Relaxed structures: BaAl2O4

In BaAl2O4, every O atom was replaced by S or Se. Each began in the structure of BaAl2O4, and the atoms and the lattice relaxed within its symmetry.

BaAl2O4 (Ama2), relaxed in r2SCAN+D4:
{"group": "Ama2", "cell": {"a": 8.781, "b": 9.109, "c": 5.152}, "sites": [["Al", "8c", 0.0545, 0.3302, 0.0136], ["Ba", "4b", 0.25, 0.0038, 0.0022], ["O", "4a", 0, 0, 0.6412], ["O", "4b", 0.25, 0.3174, 0.0709], ["O", "8c", 0.0263, 0.3194, 0.6771]]}

BaAl2S4 (Ama2), unstable to distortion according to a learned potential, relaxed in PBEsol:
{"group": "Ama2", "cell": {"a": 10.41, "b": 11.055, "c": 6.238}, "sites": [["Al", "8c", 0.0559, 0.3244, 0.0088], ["Ba", "4b", 0.25, 0.018, 0.9579], ["S", "4a", 0, 0, 0.6666], ["S", "4b", 0.25, 0.2816, 0.1523], ["S", "8c", 0.0548, 0.3319, 0.6506]]}

BaAl2Se4 (Ama2), unstable to distortion according to a learned potential, relaxed in PBEsol:
{"group": "Ama2", "cell": {"a": 10.892, "b": 11.56, "c": 6.54}, "sites": [["Al", "8c", 0.0567, 0.3235, 0.0075], ["Ba", "4b", 0.25, 0.0209, 0.9521], ["Se", "4a", 0, 0, 0.6733], ["Se", "4b", 0.25, 0.2771, 0.1633], ["Se", "8c", 0.0573, 0.3353, 0.646]]}

BaAl2Se4 (Ama2), unstable to distortion according to a learned potential, relaxed in r2SCAN+D4:
{"group": "Ama2", "cell": {"a": 10.941, "b": 11.607, "c": 6.591}, "sites": [["Al", "8c", 0.0569, 0.3231, 0.0087], ["Ba", "4b", 0.25, 0.0199, 0.9509], ["Se", "4a", 0, 0, 0.666], ["Se", "4b", 0.25, 0.2774, 0.1598], ["Se", "8c", 0.0596, 0.3311, 0.6509]]}
